Relaxed structures: BiSeI

In BiSeI, every I atom was replaced by Cl or Br. Each began in the structure of BiSeI, and the atoms and the lattice relaxed within its symmetry.

BiSeCl (Pnma), unstable to distortion according to a learned potential, relaxed in LDA (VASP) (doubtful):
{"group": "Pnma", "cell": {"a": 7.207, "b": 3.981, "c": 10.947}, "sites": [["Bi", "4c", 0.1435, 0.75, 0.8701], ["Cl", "4c", 0.0356, 0.75, 0.2839], ["Se", "4c", 0.2156, 0.25, 0.0439]]}

BiSeBr (Pnma), unstable to distortion according to a learned potential, relaxed in LDA (VASP):
{"group": "Pnma", "cell": {"a": 8.0, "b": 4.055, "c": 10.299}, "sites": [["Bi", "4c", 0.1405, 0.75, 0.8667], ["Br", "4c", 0.0221, 0.75, 0.3139], ["Se", "4c", 0.186, 0.25, 0.0525]]}

BiSeBr (Pnma), held on the lattice of BiSeI, relaxed in LDA (VASP):
{"group": "Pnma", "cell": {"a": 8.516, "b": 4.163, "c": 10.355}, "sites": [["Bi", "4c", 0.1186, 0.75, 0.8613], ["Br", "4c", 0.0305, 0.75, 0.311], ["Se", "4c", 0.1792, 0.25, 0.0428]]}
